W3CrO12 (Pmm2)

W3CrO12 was built from W3MoO12 (Pmm2; itself made from WO3 by substitution) by replacing Mo by Cr.

Method
The DFT code relaxed the cell in PBEsol, with the DFT code's soft PAW datasets, plane waves to 420 eV, Gaussian smearing of 0.1 eV. A copy was also relaxed with the machine-learned potential SevenNet-l3i5.

Computing times, on virtual CPUs of a shared Intel Xeon (Granite Rapids) server
Method | k-points | One run
PBEsol | 6×3×8 | 3.7 min on 1 CPU
r2SCAN | 6×3×8 | 2.3 min on 1 CPU
SevenNet-l3i5 | n/a | 1.1 s on 1 CPU
One run is the wall time to compute the 16-atom cell from scratch, at fixed geometry with those k-points, plus any analysis of its bands, orbitals and charges, which differs between methods.

The properties listed below are for a state with no moment on Cr.

Properties
Method | Formation energy (eV/atom) | Volume per atom (Å³)
PBEsol | −2.009 | 13.47
SevenNet-l3i5 | n/a | 14.09

It has no band gap in PBEsol.

Stability
At 0 K, SevenNet-l3i5 finds it unstable, with imaginary vibration at the zone centre (down to 138i cm⁻¹).

Structure
The crystal is orthorhombic (Pmm2). Its primitive cell in extended XYZ format, in Å:
16
Lattice="0 0 5.2072 10.4238 0 0 0 3.9717 0" pbc="T T T"
O 0 2.024 0
O 7.722 1.948 2.604
O 9.088 3.971 1.309
O 9.088 3.971 3.898
O 1.336 3.971 3.898
O 1.336 3.971 1.309
O 5.212 1.923 0
O 2.702 1.948 2.604
O 3.981 0.001 1.249
O 3.981 0.001 3.958
O 6.443 0.001 3.958
O 6.443 0.001 1.249
Cr 5.212 0.365 0
W 0 0.274 0
W 7.73 3.703 2.604
W 2.694 3.703 2.604

Cr has 5 O at 1.56 to 1.79 Å; W has 6 O at 1.75 to 2.22 Å.